Relaxed structures: KLa2TaO6

One point defect at a time was put into KLa2TaO6: O vacancy (3-fold site); O vacancy (4-fold site); Ta-on-La antisite (site 2 of 2). The perfect cell has 30 atoms. Its lattice was held, and the atoms relaxed.

KLa2TaO6 (R3), relaxed in r2SCAN:
{"group": "R3", "cell": {"a": 6.092, "c": 14.433}, "sites": [["K", "3a", 0, 0, 0.2487], ["La", "3a", 0, 0, 0.7242], ["La", "3a", 0, 0, 0.998], ["O", "9b", 0.0485, 0.5864, 0.2537], ["O", "9b", 0.0779, 0.3745, 0.0903], ["Ta", "3a", 0, 0, 0.4971]]}

KLa2TaO6 (R3), relaxed in PBEsol:
{"group": "R3", "cell": {"a": 6.06, "c": 14.359}, "sites": [["K", "3a", 0, 0, 0.2486], ["La", "3a", 0, 0, 0.7228], ["La", "3a", 0, 0, 0.998], ["O", "9b", 0.0483, 0.5865, 0.2545], ["O", "9b", 0.076, 0.373, 0.0901], ["Ta", "3a", 0, 0, 0.4967]]}

KLa2TaO6 (R3), relaxed in r2SCAN+D3(BJ):
{"group": "R3", "cell": {"a": 6.076, "c": 14.357}, "sites": [["K", "3a", 0, 0, 0.7512], ["La", "3a", 0, 0, 0.0018], ["La", "3a", 0, 0, 0.2746], ["O", "9b", 0.0366, 0.2926, 0.5767], ["O", "9b", 0.127, 0.7456, 0.0798], ["Ta", "3a", 0, 0, 0.5028]]}

A neutral O vacancy (3-fold site) in KLa2TaO6 (R3), 30-atom cell, relaxed in r2SCAN (doubtful: the cells may differ in a second way, such as a distortion that only some of them made, so their differences needn't come from the stated change):
29
Lattice="-6.0916 0 0 3.0458 -5.2755 0 0 0 14.4334" pbc="T T T"
La -0.202 -3.423 1.057
O -1.583 -1.393 1.133
O -3.868 -3.304 1.303
O -4.216 -0.468 1.478
Ta -3.093 -1.788 2.399
O -1.601 -3.007 3.137
K -0.041 -0.045 3.563
O -4.345 -2.439 3.83
O -2.672 -0.441 3.799
La -0.049 -3.601 4.792
La -3.076 -1.951 5.859
O -0.608 -1.478 6.095
O 1.765 -4.044 6.311
Ta -3.034 -5.236 7.183
O -4.419 -0.978 7.686
K -0.018 -3.391 8.413
O -2.663 -3.741 8.541
O -1.13 -0.575 8.741
La -3.076 -1.631 9.574
La 2.883 -5.037 10.715
O 1.452 -2.994 10.742
O -0.785 -4.965 10.898
O -1.222 -2.167 11.134
Ta -0.035 -3.434 12.009
O 1.468 -4.679 12.716
K -3.083 -1.669 13.218
O -1.299 -4.1 13.447
O 0.4 -2.108 13.411
La 2.968 -5.238 14.421

A neutral O vacancy (3-fold site) in KLa2TaO6 (R3), 30-atom cell, relaxed in PBEsol (doubtful: the cells may differ in a second way, such as a distortion that only some of them made, so their differences needn't come from the stated change):
29
Lattice="-6.0601 0 0 3.03 -5.2482 0 0 0 14.3591" pbc="T T T"
La -0.208 -3.403 1.043
O -1.569 -1.393 1.116
O -3.862 -3.292 1.301
O -4.194 -0.452 1.465
Ta -3.076 -1.777 2.386
O -1.58 -2.994 3.117
K -0.033 -0.033 3.557
O -4.309 -2.428 3.828
O -2.654 -0.432 3.79
La -0.041 -3.574 4.757
La -3.059 -1.925 5.825
O -0.613 -1.481 6.056
O 1.779 -4.015 6.259
Ta -3.023 -5.219 7.155
O -4.389 -0.982 7.647
K -0.026 -3.385 8.36
O -2.65 -3.726 8.521
O -1.134 -0.574 8.689
La -3.064 -1.628 9.527
La 2.858 -5.009 10.658
O 1.453 -2.987 10.681
O -0.793 -4.944 10.841
O -1.209 -2.134 11.068
Ta -0.038 -3.418 11.946
O 1.462 -4.659 12.652
K -3.07 -1.657 13.15
O -1.303 -4.082 13.38
O 0.395 -2.097 13.357
La 2.95 -5.21 14.352

A neutral O vacancy (4-fold site) in KLa2TaO6 (R3), 30-atom cell, relaxed in r2SCAN:
29
Lattice="-6.0916 0 0 3.0458 -5.2755 0 0 0 14.4334" pbc="T T T"
La 0.002 -3.515 0.825
O -3.711 -3.295 1.296
O -1.376 -1.562 1.293
O -4.045 -0.406 1.304
Ta -3.042 -1.758 2.369
K -6.085 -0.001 3.567
O -1.92 -2.839 3.652
O -4.531 -2.185 3.662
O -2.659 -0.255 3.663
La 0.006 -3.521 4.785
La -3.029 -1.749 5.662
O 2.031 -3.948 6.134
O -0.66 -1.543 6.139
O -1.324 -5.08 6.163
Ta -3.044 -5.269 7.154
K -0.045 -3.494 8.401
O -2.781 -3.814 8.509
O -4.988 -1.08 8.491
La -3.076 -1.762 9.595
La -6.074 -0.006 10.477
O -0.62 -5.074 10.901
O 1.683 -3.301 10.934
O -1.013 -2.197 10.878
Ta 0.006 -3.51 11.974
K -3.043 -1.754 13.21
O 1.115 -4.584 13.284
O -1.483 -3.943 13.264
O 0.369 -1.997 13.252
La -3.043 -5.269 14.395

A neutral O vacancy (4-fold site) in KLa2TaO6 (R3), 30-atom cell, relaxed in r2SCAN+D3(BJ):
29
Lattice="-6.0755 0 0 3.0378 -5.2615 0 0 0 14.3574" pbc="T T T"
La 0.002 -3.503 0.836
O -3.704 -3.287 1.283
O -1.371 -1.557 1.282
O -4.036 -0.4 1.294
Ta -3.035 -1.753 2.357
O -1.921 -2.844 3.63
O -4.528 -2.175 3.639
O -2.644 -0.256 3.644
K -6.071 -0.003 3.55
La 0.002 -3.514 4.763
La -3.025 -1.748 5.649
O -1.321 -5.069 6.127
O 2.019 -3.937 6.103
O -0.661 -1.545 6.104
Ta 3.036 -5.259 7.121
K -0.042 -3.489 8.358
O -4.979 -1.087 8.444
O -2.762 -3.801 8.462
La -3.061 -1.752 9.543
La -6.056 -0.003 10.438
O -0.617 -5.058 10.836
O -1.009 -2.185 10.815
O 1.685 -3.288 10.871
Ta 0.009 -3.498 11.911
K -3.034 -1.748 13.14
O 1.11 -4.579 13.209
O -1.483 -3.925 13.19
O 0.379 -1.987 13.18
La -3.034 -5.253 14.322

A neutral Ta-on-La antisite (site 2 of 2) in KLa2TaO6 (R3), 30-atom cell, spin-polarized, relaxed in r2SCAN:
30
Lattice="-6.0916 0 0 3.0458 -5.2755 0 0 0 14.4334" pbc="T T T"
Ta 0 0 0.019
La 0 -3.517 0.925
O -3.252 -3.493 1.108
O -1.441 -1.07 1.108
O -4.445 -0.713 1.108
Ta -3.046 -1.758 2.176
O -1.765 -2.702 3.439
O -4.503 -2.396 3.439
O -2.869 -0.177 3.439
K 0 0 3.431
La 0 -3.517 4.787
La -3.046 -1.758 5.481
O -1.369 -5.138 6.114
O 2.088 -3.892 6.114
O -0.719 -1.521 6.114
Ta 0 0 7.246
O -2.676 -3.784 8.535
K 0 -3.517 8.509
O -4.985 -1.066 8.535
O -1.476 -0.425 8.535
La -3.046 -1.758 9.632
La 0 0 10.632
O -0.617 -5.056 11.052
O 1.641 -3.282 11.052
O -1.024 -2.213 11.052
Ta 0 -3.517 12.15
K -3.046 -1.758 13.222
O 1.312 -4.506 13.445
O -1.512 -4.158 13.445
O 0.201 -1.887 13.445

A neutral Ta-on-La antisite (site 2 of 2) in KLa2TaO6 (R3), 30-atom cell, spin-polarized, relaxed in PBEsol:
30
Lattice="-6.0601 0 0 3.03 -5.2482 0 0 0 14.3591" pbc="T T T"
Ta 0 0 0.038
La 0 -3.499 0.889
O -3.208 -3.493 1.118
O -1.431 -1.031 1.118
O -4.451 -0.724 1.118
Ta -3.03 -1.749 2.186
O -1.751 -2.687 3.439
O -4.482 -2.388 3.439
O -2.857 -0.173 3.439
K 0 0 3.451
La 0 -3.499 4.777
La -3.03 -1.749 5.442
O -1.355 -5.117 6.075
O 2.079 -3.863 6.075
O -0.724 -1.517 6.075
Ta 0 0 7.201
O -2.664 -3.764 8.498
K 0 -3.499 8.491
O -4.958 -1.059 8.498
O -1.468 -0.425 8.498
La -3.03 -1.749 9.597
La 0 0 10.531
O -0.618 -5.036 10.977
O 1.64 -3.265 10.977
O -1.022 -2.195 10.977
Ta 0 -3.499 12.083
K -3.03 -1.749 13.148
O 1.354 -4.491 13.351
O -1.536 -4.175 13.351
O 0.182 -1.83 13.351

A neutral Ta-on-La antisite (site 2 of 2) in KLa2TaO6 (R3), 30-atom cell, spin-polarized, relaxed in r2SCAN+D3(BJ) (doubtful):
30
Lattice="-6.0755 0 0 3.0378 -5.2615 0 0 0 14.3574" pbc="T T T"
Ta 0 0 0
La 0 -3.508 0.938
O -3.286 -3.476 1.103
O -1.422 -1.108 1.103
O -4.405 -0.677 1.103
Ta -3.038 -1.754 2.165
O -1.77 -2.715 3.421
O -4.504 -2.371 3.421
O -2.839 -0.175 3.421
K 0 0 3.419
La 0 -3.508 4.774
La -3.038 -1.754 5.467
O -1.363 -5.122 6.075
O 2.08 -3.881 6.075
O -0.716 -1.52 6.075
Ta 0 0 7.212
O -2.657 -3.772 8.485
K 0 -3.508 8.472
O -4.976 -1.074 8.485
O -1.48 -0.415 8.485
La -3.038 -1.754 9.584
La 0 0 10.598
O -0.62 -5.046 10.989
O 1.642 -3.276 10.989
O -1.022 -2.201 10.989
Ta 0 -3.508 12.09
K -3.038 -1.754 13.148
O 1.301 -4.517 13.367
O -1.525 -4.13 13.367
O 0.224 -1.876 13.367
